TaBSn2 (P3m1)

TaBSn2 was derived from VBGe2 (P3m1; itself made from SiC by substitution) by replacing V by Ta, then replacing Ge by Sn.

Method
The geometry is from r2SCAN (VASP, 520 eV cutoff) under symmetry constraints. Values from PBEsol (VASP) follow a separate relaxation.

Computing times, on virtual CPUs of a shared Intel Xeon server
Method | k-points | One run
r2SCAN (VASP) | 12×12×7 | 3.4 min on 1 CPU
PBEsol (VASP) | 12×12×7 | 70 s on 1 CPU
rSCAN (VASP) | 12×12×7 | 2.9 min on 1 CPU
One run is the wall time to compute the 4-atom cell from scratch, at fixed geometry with those k-points, plus any analysis of its bands, orbitals and charges, which differs between methods.

A machine-learned potential finds that this structure, once disturbed, distorts and gains at least 19 meV per atom. The Fermi velocity is from interpolated bands, which at times puts it 10 to 20% too low. The density of states is a broadened average over interpolated bands, and can be 20% or more from the value at the Fermi level itself.

Structure
The crystal is trigonal (P3m1). Its primitive cell in JSON:
{"lattice_angstrom": [[3.9222, 0.0, 0.0], [-1.9611, -3.3967, 0.0], [0.0, 0.0, -6.2886]], "species": ["B", "Ta", "Sn", "Sn"], "fractional": [[0.3333, 0.6667, 0.2886], [0.6667, 0.3333, 0.3686], [0.6667, 0.3333, 0.9325], [0.3333, 0.6667, 0.6603]]}

Stability
At 0 K, r2SCAN finds no imaginary vibration at the zone centre. In r2SCAN it is unstable against its elements.

Properties
Formation energy (eV/atom): r2SCAN gives 0.502, PBEsol gives 0.479
Volume per atom (Å³): r2SCAN gives 20.95, PBEsol gives 20.32
Density of states at E_F (states/eV per atom): r2SCAN gives 0.18, PBEsol gives 0.27
Highest phonon at Γ (cm⁻¹): r2SCAN gives 464, PBEsol gives 457
Mean Fermi velocity (10⁵ m/s): r2SCAN gives 3.1, PBEsol gives 3.2

It has no band gap in r2SCAN. Local-orbital PBEsol in the program CP2K has no result, as its relaxation didn't settle in 14 steps. The machine-learned potential MACE-MPA-0 has no result, as its cell changes shape by over a third as it relaxes.